Relaxed structures: VMoBr6

In VMoBr6, every Br atom was replaced by Cl or I. Each began in the structure of VMoBr6, and the atoms and the lattice relaxed within its symmetry.

VMoCl6 (P-31m), held on the lattice of VMoBr6, spin-polarized, relaxed in rVV10:
{"group": "P-31m", "cell": {"a": 6.504, "c": 6.111}, "sites": [["Cl", "6k", 0, 0.2939, 0.254], ["Mo", "1a", 0, 0, 0], ["V", "1b", 0, 0, 0.5]]}
